Relaxed structures: HfSiC2

Biaxial strain was applied to HfSiC2 in the (0001) plane. Positive strain is tensile. Indices refer to the conventional cell of the ordered crystal (R3m). The atoms and the rest of the lattice relaxed, so that the only stress is the imposed one.

HfSiC2 (R3m), -2% biaxial strain in the (0001) plane, relaxed in PBEsol (VASP):
{"group": "R3m", "cell": {"a": 3.216, "c": 16.862}, "sites": [["C", "3a", 0, 0, 0.0085], ["C", "3a", 0, 0, 0.4883], ["Hf", "3a", 0, 0, 0.8771], ["Si", "3a", 0, 0, 0.3761]]}

HfSiC2 (R3m), -1% biaxial strain in the (0001) plane, relaxed in PBEsol (VASP):
{"group": "R3m", "cell": {"a": 3.248, "c": 16.774}, "sites": [["C", "3a", 0, 0, 0.0084], ["C", "3a", 0, 0, 0.4889], ["Hf", "3a", 0, 0, 0.8766], ["Si", "3a", 0, 0, 0.3761]]}

HfSiC2 (R3m), +1% biaxial strain in the (0001) plane, relaxed in PBEsol (VASP):
{"group": "R3m", "cell": {"a": 3.314, "c": 16.594}, "sites": [["C", "3a", 0, 0, 0.0082], ["C", "3a", 0, 0, 0.49], ["Hf", "3a", 0, 0, 0.8756], ["Si", "3a", 0, 0, 0.3762]]}

HfSiC2 (R3m), +2% biaxial strain in the (0001) plane, relaxed in PBEsol (VASP):
{"group": "R3m", "cell": {"a": 3.347, "c": 16.502}, "sites": [["C", "3a", 0, 0, 0.5094], ["C", "3a", 0, 0, 0.9919], ["Hf", "3a", 0, 0, 0.125], ["Si", "3a", 0, 0, 0.6238]]}

HfSiC2 (R3m), +2% biaxial strain in the (0001) plane, other dimensions held, relaxed in PBEsol (VASP):
{"group": "R3m", "cell": {"a": 3.347, "c": 16.685}, "sites": [["C", "3a", 0, 0, 0.5096], ["C", "3a", 0, 0, 0.992], ["Hf", "3a", 0, 0, 0.1248], ["Si", "3a", 0, 0, 0.6236]]}
